Relaxed structures: Nb4CN3

A uniaxial stress strained Nb4CN3 along [010]. Positive strain is tensile. Indices refer to the conventional cell of the ordered crystal (Imm2). On the hexagonal axes of the simpler crystal in which C and N aren't told apart, [010] is of the type <0001>. The atoms and the rest of the lattice relaxed, so that the only stress is the imposed one.

Nb4CN3 (Imm2), relaxed in PBEsol (VASP):
{"group": "Imm2", "cell": {"a": 2.957, "b": 11.386, "c": 5.118}, "sites": [["C", "2a", 0, 0, 0.6671], ["N", "2b", 0, 0.5, 0.6662], ["N", "4d", 0, 0.25, 0.6667], ["Nb", "4d", 0, 0.1247, 0.9997], ["Nb", "4d", 0, 0.3754, 0.0002]]}

Nb4CN3 (Imm2), +1.2% uniaxial strain along [010], relaxed in PBEsol (VASP):
{"group": "Imm2", "cell": {"a": 2.951, "b": 11.523, "c": 5.108}, "sites": [["C", "2a", 0, 0, 0.3328], ["N", "2b", 0, 0.5, 0.3338], ["N", "4d", 0, 0.2498, 0.3333], ["Nb", "4d", 0, 0.1247, 0.0003], ["Nb", "4d", 0, 0.3755, 0.9998]]}

Nb4CN3 (Imm2), +2.4% uniaxial strain along [010], relaxed in PBEsol (VASP):
{"group": "Imm2", "cell": {"a": 2.945, "b": 11.659, "c": 5.099}, "sites": [["C", "2a", 0, 0, 0.6674], ["N", "2b", 0, 0.5, 0.6661], ["N", "4d", 0, 0.2497, 0.6668], ["Nb", "4d", 0, 0.1246, 0.9996], ["Nb", "4d", 0, 0.3756, 0.0002]]}

Nb4CN3 (Imm2), +3.6% uniaxial strain along [010], relaxed in PBEsol (VASP):
{"group": "Imm2", "cell": {"a": 2.939, "b": 11.796, "c": 5.09}, "sites": [["C", "2a", 0, 0, 0.6675], ["N", "2b", 0, 0.5, 0.6661], ["N", "4d", 0, 0.2495, 0.6668], ["Nb", "4d", 0, 0.1246, 0.9996], ["Nb", "4d", 0, 0.3756, 0.0002]]}

Nb4CN3 (Imm2), +3.6% uniaxial strain along [010], other dimensions held, relaxed in PBEsol (VASP):
{"group": "Imm2", "cell": {"a": 2.957, "b": 11.796, "c": 5.118}, "sites": [["C", "2a", 0, 0, 0.3326], ["N", "2b", 0, 0.5, 0.3339], ["N", "4d", 0, 0.2496, 0.3332], ["Nb", "4d", 0, 0.1246, 0.0005], ["Nb", "4d", 0, 0.3756, 0.9997]]}
